Re2SSeTe2 (P3m1)

Re2SSeTe2 was modelled from Mo2SSeTe2 (P3m1; itself made from MoSe2 by substitution) by replacing Mo by Re.

How was it computed?
The geometry is from rev-vdW-DF2 (VASP, 450 eV cutoff) under symmetry constraints.

Computing times, on virtual CPUs of a shared server
Method | k-points | One run
rev-vdW-DF2 (VASP) | 14×14×3 | 2 min on 8 CPUs
r2SCAN+rVV10 (VASP) | 14×14×3 | 11 min on 2 CPUs
One run is the wall time to compute the 6-atom cell from scratch, at fixed geometry with those k-points, plus any analysis of its bands, orbitals and charges, which differs between methods.

A machine-learned potential finds that this structure, once disturbed, distorts and gains at least 84 meV per atom. The density of states is a broadened average over interpolated bands, and can be 20% or more from the value at the Fermi level itself. The formation energy's elemental references include the S8 molecule.

Where are the atoms?
The crystal is trigonal (P3m1). Its primitive cell in extended XYZ format, in Å:
6
Lattice="3.3134 0 0 -1.6567 2.8695 0 0 0 13.4786" pbc="T T T"
S 0 1.913 11.779
Se 1.657 0.956 5.062
Re 1.657 0.956 10.371
Re 0 1.913 3.438
Te 0 1.913 8.337
Te 1.657 0.956 1.45

What does the calculation predict?
Formation energy (eV/atom): rev-vdW-DF2 gives 0.007
Volume per atom (Å³): rev-vdW-DF2 gives 21.36
Density of states within 0.4 eV of E_F (states/eV per atom): rev-vdW-DF2 gives 0.76

It has no band gap in rev-vdW-DF2, and the states at the Fermi level are mainly Re d.